Relaxed structures: Cs4LiFeBr8

Biaxial strain was applied to Cs4LiFeBr8 in the (001) plane. Positive strain is tensile. Indices refer to the conventional cell of the ordered crystal (P4/mmm). The atoms and the rest of the lattice relaxed, so that the only stress is the imposed one.

Cs4LiFeBr8 (P4/mmm), +1.5% biaxial strain in the (001) plane, spin-polarized, relaxed in PBEsol (GPAW):
{"group": "P4/mmm", "cell": {"a": 8.092, "c": 9.263}, "sites": [["Br", "4j", 0.2046, 0.2046, 0], ["Br", "4k", 0.2296, 0.2296, 0.5], ["Cs", "4i", 0, 0.5, 0.2767], ["Fe", "1a", 0, 0, 0], ["Li", "1b", 0, 0, 0.5]]}

Cs4LiFeBr8 (P4/mmm), +3% biaxial strain in the (001) plane, spin-polarized, relaxed in PBEsol (GPAW):
{"group": "P4/mmm", "cell": {"a": 8.212, "c": 9.152}, "sites": [["Br", "4j", 0.2016, 0.2016, 0], ["Br", "4k", 0.2272, 0.2272, 0.5], ["Cs", "4i", 0, 0.5, 0.2775], ["Fe", "1a", 0, 0, 0], ["Li", "1b", 0, 0, 0.5]]}

Cs4LiFeBr8 (P4/mmm), +4.5% biaxial strain in the (001) plane, spin-polarized, relaxed in PBEsol (GPAW):
{"group": "P4/mmm", "cell": {"a": 8.331, "c": 9.053}, "sites": [["Br", "4j", 0.1987, 0.1987, 0], ["Br", "4k", 0.2249, 0.2249, 0.5], ["Cs", "4i", 0, 0.5, 0.2784], ["Fe", "1a", 0, 0, 0], ["Li", "1b", 0, 0, 0.5]]}

Cs4LiFeBr8 (P4/mmm), +4.5% biaxial strain in the (001) plane, other dimensions held, spin-polarized, relaxed in PBEsol (GPAW):
{"group": "P4/mmm", "cell": {"a": 8.331, "c": 9.382}, "sites": [["Br", "4j", 0.1987, 0.1987, 0], ["Br", "4k", 0.2251, 0.2251, 0.5], ["Cs", "4i", 0, 0.5, 0.2834], ["Fe", "1a", 0, 0, 0], ["Li", "1b", 0, 0, 0.5]]}
